Relaxed structures: Ti5Ge3

In Ti5Ge3, one Ti atom in 20 (15-fold site) was replaced by Sr or Rh. All runs used one cell of 32 atoms, in which the atoms and the lattice relaxed.

Sr substituting for Ti (15-fold site) in Ti5Ge3 (P63/mcm), 1 in 20, relaxed in r2SCAN:
{"group": "Amm2", "cell": {"a": 10.554, "b": 13.366, "c": 7.527}, "sites": [["Ge", "2a", 0, 0, 0.6108], ["Ge", "2b", 0.5, 0, 0.6187], ["Ge", "4c", 0.2392, 0, 0.3918], ["Ge", "4d", 0, 0.1946, 0.196], ["Ge", "4e", 0.5, 0.2055, 0.1928], ["Ge", "8f", 0.2498, 0.1936, 0.8071], ["Sr", "2b", 0.5, 0, 0.2113], ["Ti", "2a", 0, 0, 0.2474], ["Ti", "4c", 0.2508, 0, 0.7577], ["Ti", "4d", 0, 0.1263, 0.8734], ["Ti", "4e", 0.5, 0.1306, 0.8679], ["Ti", "8f", 0.1236, 0.1671, 0.502], ["Ti", "8f", 0.2391, 0.1289, 0.1289], ["Ti", "8f", 0.372, 0.1639, 0.5001]]}

Sr substituting for Ti (15-fold site) in Ti5Ge3 (P63/mcm), 1 in 20, relaxed in PBEsol:
{"group": "Amm2", "cell": {"a": 10.447, "b": 13.266, "c": 7.477}, "sites": [["Ge", "2a", 0, 0, 0.6101], ["Ge", "2b", 0.5, 0, 0.6164], ["Ge", "4c", 0.2399, 0, 0.3931], ["Ge", "4d", 0, 0.195, 0.1962], ["Ge", "4e", 0.5, 0.2058, 0.1936], ["Ge", "8f", 0.2499, 0.194, 0.8068], ["Sr", "2b", 0.5, 0, 0.2111], ["Ti", "2a", 0, 0, 0.2461], ["Ti", "4c", 0.2503, 0, 0.7585], ["Ti", "4d", 0, 0.1262, 0.8737], ["Ti", "4e", 0.5, 0.1294, 0.8688], ["Ti", "8f", 0.1237, 0.167, 0.5019], ["Ti", "8f", 0.2397, 0.1285, 0.1285], ["Ti", "8f", 0.3722, 0.1643, 0.4999]]}

Sr substituting for Ti (15-fold site) in Ti5Ge3 (P63/mcm), 1 in 20, relaxed in HSE06:
{"group": "Amm2", "cell": {"a": 10.498, "b": 13.301, "c": 7.51}, "sites": [["Ge", "2a", 0, 0, 0.6096], ["Ge", "2b", 0.5, 0, 0.6185], ["Ge", "4c", 0.2391, 0, 0.3925], ["Ge", "4d", 0, 0.195, 0.1965], ["Ge", "4e", 0.5, 0.2053, 0.1934], ["Ge", "8f", 0.2499, 0.1941, 0.8065], ["Sr", "2b", 0.5, 0, 0.2119], ["Ti", "2a", 0, 0, 0.2467], ["Ti", "4c", 0.2508, 0, 0.7586], ["Ti", "4d", 0, 0.1249, 0.8744], ["Ti", "4e", 0.5, 0.1302, 0.8684], ["Ti", "8f", 0.1238, 0.1674, 0.5022], ["Ti", "8f", 0.2391, 0.1275, 0.1275], ["Ti", "8f", 0.3722, 0.1639, 0.5003]]}

Sr substituting for Ti (15-fold site) in Ti5Ge3 (P63/mcm), 1 in 20, relaxed in HSEsol:
{"group": "Amm2", "cell": {"a": 10.402, "b": 13.194, "c": 7.452}, "sites": [["Ge", "2a", 0, 0, 0.6096], ["Ge", "2b", 0.5, 0, 0.6177], ["Ge", "4c", 0.2393, 0, 0.3927], ["Ge", "4d", 0, 0.195, 0.1966], ["Ge", "4e", 0.5, 0.2054, 0.1937], ["Ge", "8f", 0.25, 0.1942, 0.8065], ["Sr", "2b", 0.5, 0, 0.2114], ["Ti", "2a", 0, 0, 0.2466], ["Ti", "4c", 0.2506, 0, 0.7583], ["Ti", "4d", 0, 0.125, 0.8744], ["Ti", "4e", 0.5, 0.1297, 0.8687], ["Ti", "8f", 0.1238, 0.1673, 0.5022], ["Ti", "8f", 0.2394, 0.1276, 0.1275], ["Ti", "8f", 0.3722, 0.164, 0.5002]]}

Rh substituting for Ti (15-fold site) in Ti5Ge3 (P63/mcm), 1 in 20, relaxed in r2SCAN:
{"group": "Amm2", "cell": {"a": 10.386, "b": 12.914, "c": 7.598}, "sites": [["Ge", "2a", 0, 0, 0.6161], ["Ge", "2b", 0.5, 0, 0.6071], ["Ge", "4c", 0.247, 0, 0.3905], ["Ge", "4d", 0, 0.1915, 0.1968], ["Ge", "4e", 0.5, 0.1948, 0.1929], ["Ge", "8f", 0.2502, 0.1952, 0.8037], ["Rh", "2a", 0, 0, 0.2783], ["Ti", "2b", 0.5, 0, 0.2507], ["Ti", "4c", 0.2513, 0, 0.7451], ["Ti", "4d", 0, 0.1239, 0.8773], ["Ti", "4e", 0.5, 0.1239, 0.8736], ["Ti", "8f", 0.1245, 0.1686, 0.502], ["Ti", "8f", 0.2516, 0.1225, 0.1198], ["Ti", "8f", 0.3738, 0.1674, 0.4983]]}

Rh substituting for Ti (15-fold site) in Ti5Ge3 (P63/mcm), 1 in 20, relaxed in PBEsol:
{"group": "Amm2", "cell": {"a": 10.288, "b": 12.831, "c": 7.545}, "sites": [["Ge", "2a", 0, 0, 0.6154], ["Ge", "2b", 0.5, 0, 0.6066], ["Ge", "4c", 0.2473, 0, 0.3911], ["Ge", "4d", 0, 0.1926, 0.1974], ["Ge", "4e", 0.5, 0.1952, 0.1933], ["Ge", "8f", 0.2501, 0.1956, 0.8034], ["Rh", "2a", 0, 0, 0.2746], ["Ti", "2b", 0.5, 0, 0.2501], ["Ti", "4c", 0.2514, 0, 0.7457], ["Ti", "4d", 0, 0.123, 0.8785], ["Ti", "4e", 0.5, 0.1235, 0.874], ["Ti", "8f", 0.1245, 0.1684, 0.5018], ["Ti", "8f", 0.2511, 0.1221, 0.1197], ["Ti", "8f", 0.3738, 0.1674, 0.4984]]}

Rh substituting for Ti (15-fold site) in Ti5Ge3 (P63/mcm), 1 in 20, relaxed in HSE06:
{"group": "Amm2", "cell": {"a": 10.335, "b": 12.858, "c": 7.58}, "sites": [["Ge", "2a", 0, 0, 0.6067], ["Ge", "2b", 0.5, 0, 0.6167], ["Ge", "4c", 0.254, 0, 0.3903], ["Ge", "4d", 0, 0.1953, 0.1928], ["Ge", "4e", 0.5, 0.1914, 0.1979], ["Ge", "8f", 0.2497, 0.1955, 0.8032], ["Rh", "2b", 0.5, 0, 0.2815], ["Ti", "2a", 0, 0, 0.2488], ["Ti", "4c", 0.2491, 0, 0.7455], ["Ti", "4d", 0, 0.1231, 0.8744], ["Ti", "4e", 0.5, 0.1234, 0.8785], ["Ti", "8f", 0.126, 0.1673, 0.4982], ["Ti", "8f", 0.2477, 0.1221, 0.1179], ["Ti", "8f", 0.3751, 0.1693, 0.5026]]}

Rh substituting for Ti (15-fold site) in Ti5Ge3 (P63/mcm), 1 in 20, relaxed in HSEsol:
{"group": "Amm2", "cell": {"a": 10.242, "b": 12.759, "c": 7.521}, "sites": [["Ge", "2a", 0, 0, 0.6067], ["Ge", "2b", 0.5, 0, 0.6166], ["Ge", "4c", 0.2541, 0, 0.3904], ["Ge", "4d", 0, 0.1954, 0.1929], ["Ge", "4e", 0.5, 0.1916, 0.198], ["Ge", "8f", 0.2497, 0.1956, 0.8032], ["Rh", "2b", 0.5, 0, 0.2806], ["Ti", "2a", 0, 0, 0.2488], ["Ti", "4c", 0.249, 0, 0.7455], ["Ti", "4d", 0, 0.1232, 0.8743], ["Ti", "4e", 0.5, 0.1233, 0.8786], ["Ti", "8f", 0.126, 0.1673, 0.4981], ["Ti", "8f", 0.2479, 0.1221, 0.1181], ["Ti", "8f", 0.3751, 0.1693, 0.5026]]}
